Relaxed structures: SrGeF6

In SrGeF6, every F atom was replaced by Cl or Br. Each began in the structure of SrGeF6, and the atoms and the lattice relaxed within its symmetry.

SrGeF6 (Fm-3m), relaxed in BEEF-vdW (VASP):
{"group": "Fm-3m", "cell": {"a": 8.558}, "sites": [["F", "24e", 0, 0, 0.2856], ["Ge", "4b", 0, 0, 0.5], ["Sr", "4a", 0, 0, 0]]}

SrGeF6 (Fm-3m), relaxed in r2SCAN+rVV10+SOC (our DFT code):
{"group": "Fm-3m", "cell": {"a": 8.383}, "sites": [["F", "24e", 0, 0, 0.2857], ["Ge", "4b", 0, 0, 0.5], ["Sr", "4a", 0, 0, 0]]}

SrGeF6 (Fm-3m), relaxed in HISS (our DFT code):
{"group": "Fm-3m", "cell": {"a": 8.4}, "sites": [["F", "24e", 0, 0, 0.2871], ["Ge", "4b", 0, 0, 0.5], ["Sr", "4a", 0, 0, 0]]}

SrGeCl6 (Fm-3m), unstable to distortion according to a learned potential, relaxed in BEEF-vdW (VASP):
{"group": "Fm-3m", "cell": {"a": 10.496}, "sites": [["Cl", "24e", 0, 0, 0.278], ["Ge", "4b", 0, 0, 0.5], ["Sr", "4a", 0, 0, 0]]}

SrGeCl6 (Fm-3m), unstable to distortion according to a learned potential, relaxed in HISS (our DFT code):
{"group": "Fm-3m", "cell": {"a": 10.31}, "sites": [["Cl", "24e", 0, 0, 0.2793], ["Ge", "4b", 0, 0, 0.5], ["Sr", "4a", 0, 0, 0]]}

SrGeBr6 (Fm-3m), unstable to distortion according to a learned potential, relaxed in BEEF-vdW (VASP):
{"group": "Fm-3m", "cell": {"a": 11.22}, "sites": [["Br", "24e", 0, 0, 0.2746], ["Ge", "4b", 0, 0, 0.5], ["Sr", "4a", 0, 0, 0]]}

SrGeBr6 (Fm-3m), unstable to distortion according to a learned potential, relaxed in r2SCAN+rVV10+SOC (our DFT code):
{"group": "Fm-3m", "cell": {"a": 10.953}, "sites": [["Br", "24e", 0, 0, 0.2737], ["Ge", "4b", 0, 0, 0.5], ["Sr", "4a", 0, 0, 0]]}

SrGeBr6 (Fm-3m), unstable to distortion according to a learned potential, relaxed in HISS (our DFT code):
{"group": "Fm-3m", "cell": {"a": 10.972}, "sites": [["Br", "24e", 0, 0, 0.2763], ["Ge", "4b", 0, 0, 0.5], ["Sr", "4a", 0, 0, 0]]}
